RbK2MnO3 (C2/m)

The starting structure is that of K3GaO3 (C2/m), with Ga replaced by Mn, and the K on one of its sites replaced by Rb.

VASP relaxed the atoms and the lattice in PBE+U, with PBE PAW potentials (O, K_sv, Mn_pv, Rb_sv), a 520 eV cutoff, Gaussian smearing of 0.05 eV, U = 3.9 eV on Mn d and 4×4×3 k-points along the computed cell's own vectors. r2SCAN was run once at that geometry, with no U, from the same starting spins. The spins are collinear and spin–orbit coupling is left out, so no moment has an orbital part. An atom's moment is the part within a sphere round it, so the atoms' moments needn't add up to the cell's. In a test, such moments on V to Ni lay typically 0.2 to 0.4 μB from measured ordered moments. In a test, a search of spin orders like the one below ended with antiparallel spins for three in four known antiferromagnets, and with parallel ones for seven in eight ferromagnets.

Computing times, on virtual CPUs of a shared Intel Xeon server
Method | k-points | Work | Runs | Total CPU time
PBE+U (VASP) | 4×4×3 | 1 cell of 14 atoms, relaxed | 10 | 3.6 h
r2SCAN (VASP) | 4×4×3 | 1 cell of 14 atoms, fixed geometry | 1 | 34 min
A total includes any relaxation, mostly from another method's geometry, and further runs for band edges, spin states, other properties or references, whose cells and meshes can differ.

A machine-learned potential finds that the relaxed structure, once disturbed, distorts and gains about 32 meV per atom or more. The PBE+U formation energy is against the pure elements, each relaxed by the same method but with no U on Mn. It includes the fitted corrections of Wang et al. (2021) that the Materials Project uses: −0.687 eV for each O and −1.668 eV for each Mn. In a test on known compounds, such values lay typically 0.05 eV per atom from measured enthalpies, and over 0.18 in one case of ten. It doesn't show whether the crystal is stable against other compounds.

The crystal is monoclinic (C2/m). Its 14-atom cell in POSCAR format:
RbK2MnO3
1.0
3.614 -5.5885 -0.0055
3.614 5.5885 -0.0055
-1.3656 0 6.7846
O K Mn Rb
6 4 2 2
Direct
0.8422 0.5802 0.7111
0.8796 0.8796 0.1418
0.1204 0.1204 0.8582
0.1578 0.4198 0.2889
0.4198 0.1578 0.2889
0.5802 0.8422 0.7111
0.6305 0.6305 0.3621
0.8059 0.1941 0.5
0.3695 0.3695 0.6379
0.1941 0.8059 0.5
0.833 0.833 0.8467
0.167 0.167 0.1533
0.7243 0.2757 0
0.2757 0.7243 0

Spin moments in μB, in the same order of atoms:
PBE+U: −0.03 −0.02 0.02 0.03 0.03 −0.03 0.00 0.00 0.00 0.00 3.75 −3.75 0.00 0.00
r2SCAN: 0.02 −0.02 0.02 −0.02 −0.02 0.02 0.00 0.00 0.00 0.00 3.53 −3.53 0.00 0.00

Property | Method and value
Net spin moment of the 14-atom cell | PBE+U gives 0.00 μB, r2SCAN gives 0.00 μB
Formation energy | PBE+U gives −1.670 eV/atom
Volume | PBE+U gives 19.57 Å³ per atom

In PBE+U the state given has antiparallel spins that cancel, and a gap at the computed k-points. Its spins started with sizes of 5 μB on Mn. The crystal was first relaxed from a start with parallel spins, and two other patterns of signs were then tried at that geometry. The lower lay 48 meV per atom of Mn below the first state, so it was relaxed in its turn and is the one given. The first had parallel spins, with a net moment of 8.00 μB for this cell. An order that wasn't tried may lie lower. The relaxation kept the symmetry of the atoms and their starting spins. Any distortions of under 0.02 Å were then averaged out.